Ca2MnOsO6 (I4/m)

The starting structure is that of Sr2VTaO6 (I4/m), with V replaced by Mn, Sr replaced by Ca, and Ta replaced by Os.

VASP relaxed the atoms and the lattice in PBE+U, with PBE PAW potentials (O, Ca_pv, Mn_pv, Os), a 520 eV cutoff, Gaussian smearing of 0.05 eV, U = 3.9 eV on Mn d and 6×6×6 k-points along the computed cell's own vectors. r2SCAN was run once at that geometry, with no U, from the same starting spins. The spins are collinear and spin–orbit coupling is left out, so no moment has an orbital part. An atom's moment is the part within a sphere round it, so the atoms' moments needn't add up to the cell's. In a test, such moments on V to Ni lay typically 0.2 to 0.4 μB from measured ordered moments. In a test, a search of spin orders like the one below ended with antiparallel spins for three in four known antiferromagnets, and with parallel ones for seven in eight ferromagnets.

Computing times, on virtual CPUs of a shared Intel Xeon server
Method | k-points | Work | Runs | Total CPU time
PBE+U (VASP) | 6×6×6 | 1 cell of 10 atoms, relaxed | 13 | 85 min
r2SCAN (VASP) | 6×6×6 | 1 cell of 10 atoms, fixed geometry | 1 | 24 min
A total includes any relaxation, mostly from another method's geometry, and further runs for band edges, spin states, other properties or references, whose cells and meshes can differ.

A machine-learned potential finds that the relaxed structure, once disturbed, distorts and gains about 23 meV per atom or more. In a metal, r2SCAN tends to overstate moments. The PBE+U formation energy is against the pure elements, each relaxed by the same method but with no U on Mn. It includes the fitted corrections of Wang et al. (2021) that the Materials Project uses: −0.687 eV for each O and −1.668 eV for each Mn. In a test on known compounds, such values lay typically 0.05 eV per atom from measured enthalpies, and over 0.18 in one case of ten. It doesn't show whether the crystal is stable against other compounds.

Net spin moment of the 10-atom cell: PBE+U gives 3.00 μB, r2SCAN gives 2.12 μB
Formation energy: PBE+U gives −2.392 eV/atom
Volume: PBE+U gives 12.25 Å³ per atom

In PBE+U the state given has antiparallel spins that don't cancel, and no gap or one of under 0.1 eV. Its spins started with sizes of 5 μB on Mn and 1 μB on Os. The crystal was first relaxed from a start with parallel spins, and two other patterns of signs were then tried at that geometry. The lower lay 73 meV per atom of Mn or Os below the first state, so it was relaxed in its turn and is the one given. The first had parallel spins, with a net moment of 6.94 μB for this cell. An order that wasn't tried may lie lower. The relaxation kept the symmetry of the atoms and their starting spins. Any distortions of under 0.02 Å were then averaged out. r2SCAN reached another spin state than PBE+U did.

The crystal is tetragonal (I4/m). Its 10-atom cell in POSCAR format:
Ca2MnOsO6
1.0
-2.7542 2.7542 4.0369
2.7542 -2.7542 4.0369
2.7542 2.7542 -4.0369
O Ca Mn Os
6 2 1 1
Direct
0.7415 0.7415 0
0.2585 0.2585 0
0.811 0.6637 0.4746
0.189 0.3363 0.5254
0.6637 0.189 0.8527
0.3363 0.811 0.1473
0.25 0.75 0.5
0.75 0.25 0.5
0 0 0
0.5 0.5 0

Spin moments in μB, in the same order of atoms:
PBE+U: −0.07 −0.07 −0.03 −0.03 −0.03 −0.03 −0.03 −0.03 4.46 −1.17
r2SCAN: −0.10 −0.10 −0.05 −0.05 −0.05 −0.05 −0.03 −0.03 4.07 −1.55